Crystal record: Pb2Sb2O4IBr (Pm)

This crystal was modelled from PbSbO2I (P21/m) by replacing 50% of the I by Br in an ordered pattern.

How was it computed?
Our DFT code relaxed the cell in HSE06, with our DFT code's soft PAW datasets, plane waves to 420 eV, Gaussian smearing of 0.02 eV. A copy was also relaxed with r2SCAN (our DFT code) and the machine-learned potential SevenNet-0+D3(BJ).

Computing times, on virtual CPUs of a shared AMD EPYC server
Method | k-points | One run
HSE06 (our DFT code) | 4×6×4 | 91 s on 4 CPUs
r2SCAN (our DFT code) | 4×6×4 | 1.8 min on 1 CPU
r2SCAN+rVV10 (our DFT code) | 4×6×4 | 56 s on 1 CPU
mBEEF (VASP) | 4×6×4 | not given
DD-PBE0+SOC (our DFT code) | 2×4×2 | 6.3 min on 2 CPUs
SevenNet-0+D3(BJ) | n/a | under 1 s on 1 CPU
One run is the wall time to compute the 10-atom cell from scratch, at fixed geometry with those k-points, plus any analysis of its bands, orbitals and charges, which differs between methods. One run of DD-PBE0+SOC (our DFT code) leaves out the run for its permittivity.

Spin-orbit coupling is left out of the properties listed below, though the crystal holds I, Pb and Sb. The formation energy's elemental references include the Br2 molecule and the I2 molecule.

Where are the atoms?
data_Pb2Sb2O4IBr
_symmetry_space_group_name_H-M 'Pm'
_symmetry_Int_Tables_number 6
_cell_length_a 7.403
_cell_length_b 4.161
_cell_length_c 8.121
_cell_angle_alpha 90
_cell_angle_beta 102.98
_cell_angle_gamma 90
loop_
_atom_site_label
_atom_site_fract_x
_atom_site_fract_y
_atom_site_fract_z
O1 0.4434 0.5 0.5601
O2 0.562 0 0.4502
O3 0.8408 0.5 0.4882
O4 0.1617 0 0.5128
Sb1 0.5769 0.5 0.3672
Sb2 0.4239 0 0.6403
Br1 0.1947 0.5 0.8845
I1 0.7906 0 0.0891
Pb1 0.0633 0.5 0.3269
Pb2 0.9426 0 0.6808

What does the calculation predict?
Band gap (eV): HSE06 gives 3.17, r2SCAN gives 2.62
Formation energy (eV/atom): HSE06 gives −1.159, r2SCAN gives −1.308, SevenNet-0+D3(BJ) gives −1.303
Volume per atom (Å³): HSE06 gives 24.38, r2SCAN gives 24.01, SevenNet-0+D3(BJ) gives 22.71
Harmonic-mean electron mass (m_e): r2SCAN gives 0.874

In HSE06 the gap is indirect.

What is known of its stability?
At 0 K, HSE06 finds no imaginary vibration at the zone centre, though PBEsol in our DFT code finds almost no stiffness against one strain.